Crystal record: Ta4NbW3Ir2 (Amm2)

This crystal was derived from Ta2W2Ru (I4/mmm) by replacing Ru by Ir, then replacing 25% of the W by Nb in an ordered pattern.

Our DFT code relaxed the cell in r2SCAN, with our DFT code's soft PAW datasets, plane waves to 500 eV, Gaussian smearing of 0.1 eV. A copy was also relaxed with the hybrid HSE06 (our DFT code) and the machine-learned potential MACE-MPA-0.

Computing times, on virtual CPUs of a shared AMD EPYC server
Method | k-points | One run
r2SCAN (our DFT code) | 7×7×7 | 2.3 min on 1 CPU
r2SCAN (VASP) | 7×7×7 | not given
rMS-RPBEl (VASP) | 7×7×7 | not given
r2SCAN+rVV10+SOC (our DFT code) | 7×7×7 | 3.4 min on 2 CPUs
HSE06 (our DFT code) | 7×7×7 | 1.7 min on 12 CPUs
MACE-MPA-0 | n/a | under 1 s on 1 CPU
One run is the wall time to compute the 10-atom cell from scratch, at fixed geometry with those k-points, plus any analysis of its bands, orbitals and charges, which differs between methods.

HSE06 tends to make a metal's bands too wide and its moments too large, so a GGA is often nearer to measurement. The density of states is a broadened average over interpolated bands, and can be 20% or more from the value at the Fermi level itself.

data_Ta4NbW3Ir2
_symmetry_space_group_name_H-M 'Amm2'
_symmetry_Int_Tables_number 38
_cell_length_a 4.579
_cell_length_b 4.581
_cell_length_c 15.793
_cell_angle_alpha 90
_cell_angle_beta 90
_cell_angle_gamma 90
loop_
_atom_site_label
_atom_site_fract_x
_atom_site_fract_y
_atom_site_fract_z
Ir1 0 0 0.9976
Ir2 0.5 0 0.5031
Ta1 0 0 0.5989
Ta2 0.5 0 0.0997
Ta3 0.5 0 0.9023
Ta4 0 0 0.4016
Nb1 0 0 0.7977
W1 0.5 0 0.2987
W2 0.5 0 0.7006
W3 0 0 0.1997

Formation energy (eV/atom): r2SCAN gives −0.281, HSE06 gives −0.319, MACE-MPA-0 gives −0.260
Volume per atom (Å³): r2SCAN gives 16.56, HSE06 gives 16.49, MACE-MPA-0 gives 16.67
Density of states within 0.4 eV of E_F (states/eV per atom): r2SCAN gives 0.64, HSE06 gives 0.49

It has no band gap in r2SCAN. It has none in HSE06 either.

At 0 K, PBEsol in our DFT code finds it unstable, with imaginary vibration at the zone centre (down to 38i cm⁻¹).